Relaxed structures: HfSiC2

Films of HfSiC2 with (11-20) faces were cut to different thicknesses. Each has the bulk's composition, and bare surfaces. Indices refer to the conventional cell of the ordered crystal (P3m1). The in-plane lattice was held at the bulk's, and all atoms relaxed.

HfSiC2 (P3m1), relaxed in PBE (GPAW):
{"group": "P3m1", "cell": {"a": 3.325, "c": 11.146}, "sites": [["C", "1a", 0, 0, 0.7507], ["C", "1b", "1/3", "2/3", 0.5283], ["C", "1b", "1/3", "2/3", 0.9746], ["C", "1c", "2/3", "1/3", 0.2525], ["Hf", "1b", "1/3", "2/3", 0.1753], ["Hf", "1c", "2/3", "1/3", 0.4487], ["Si", "1a", 0, 0, 0.9237], ["Si", "1b", "1/3", "2/3", 0.6981]]}

The (11-20) surface of HfSiC2 (P3m1), 5.0 Å film, relaxed in PBE (GPAW):
24
Lattice="11.1462 0 0 0 5.7593 0 0 0 16.3188" pbc="T T F"
Hf 6.125 4.698 6.335
C 5.31 0.874 6.404
Hf 9.148 1.155 6.36
C 8.198 5.038 6.434
C 0.083 0.966 6.73
C 2.725 2.739 6.715
Si 3.581 1.123 6.849
Si 0.925 2.611 6.887
Hf 6.25 1.74 8.159
C 8.432 2.031 8.159
Si 3.45 3.813 8.159
C 5.389 3.798 8.159
C 0.203 3.867 8.159
Hf 9.063 4.081 8.159
Si 0.845 5.701 8.159
C 2.786 5.672 8.159
Si 0.925 2.611 9.432
Si 3.581 1.123 9.47
C 0.083 0.966 9.589
C 2.725 2.739 9.604
C 5.31 0.874 9.914
C 8.198 5.038 9.884
Hf 9.148 1.155 9.959
Hf 6.125 4.698 9.983

The (11-20) surface of HfSiC2 (P3m1), 6.6 Å film, relaxed in PBE (GPAW):
32
Lattice="11.1462 0 0 0 5.7593 0 0 0 17.9782" pbc="T T F"
Hf 9.147 1.193 6.301
Hf 6.117 4.728 6.282
C 5.275 0.88 6.375
C 8.176 5.114 6.455
C 0.021 0.942 6.822
C 2.696 2.654 6.85
Si 3.564 1.059 6.899
Si 0.914 2.543 7.069
C 8.384 2.137 8.038
Hf 6.23 1.806 8.071
C 5.374 3.802 8.07
Hf 9.143 4.122 8.111
C 2.808 5.641 8.147
Si 0.86 5.672 8.144
C 0.243 3.836 8.196
Si 3.454 3.785 8.156
Si 3.454 0.906 9.822
C 0.243 0.956 9.782
Si 0.86 2.792 9.834
C 2.808 2.761 9.831
C 5.374 0.923 9.908
Hf 9.143 1.242 9.867
Hf 6.23 4.686 9.907
C 8.384 5.016 9.94
Si 0.914 5.422 10.909
Si 3.564 3.938 11.079
C 2.696 5.534 11.129
C 0.021 3.822 11.156
C 8.176 2.234 11.523
C 5.275 3.76 11.603
Hf 6.117 1.848 11.696
Hf 9.147 4.072 11.677

The (11-20) surface of HfSiC2 (P3m1), 8.3 Å film, relaxed in PBE (GPAW):
40
Lattice="11.1462 0 0 0 5.7593 0 0 0 19.6375" pbc="T T F"
Hf 6.071 4.722 6.228
C 5.191 0.849 6.346
Hf 9.167 1.249 6.285
C 8.102 5.22 6.397
C 11.119 0.874 6.917
Si 3.514 1.027 6.937
C 2.629 2.611 6.891
Si 0.86 2.502 7.141
Hf 6.258 1.768 7.991
C 8.408 2.203 8.023
C 5.374 3.76 8.015
Hf 9.123 4.198 8.017
Si 3.455 3.74 8.195
C 2.813 5.597 8.228
C 0.217 3.822 8.291
Si 0.879 5.659 8.266
C 0.391 0.909 9.819
Si 3.477 0.889 9.819
C 5.379 0.916 9.819
Hf 9.289 1.281 9.819
Si 0.932 2.808 9.819
C 2.891 2.824 9.819
Hf 6.213 4.697 9.819
C 8.37 5.101 9.819
C 0.217 3.822 11.346
Si 3.455 3.74 11.442
C 2.813 5.597 11.41
Si 0.879 5.659 11.371
Hf 6.258 1.768 11.646
C 8.408 2.203 11.614
C 5.374 3.76 11.622
Hf 9.123 4.198 11.621
Si 0.86 2.502 12.497
C 11.119 0.874 12.721
Si 3.514 1.027 12.7
C 2.629 2.611 12.746
C 8.102 5.22 13.24
C 5.191 0.849 13.292
Hf 9.167 1.249 13.353
Hf 6.071 4.722 13.41
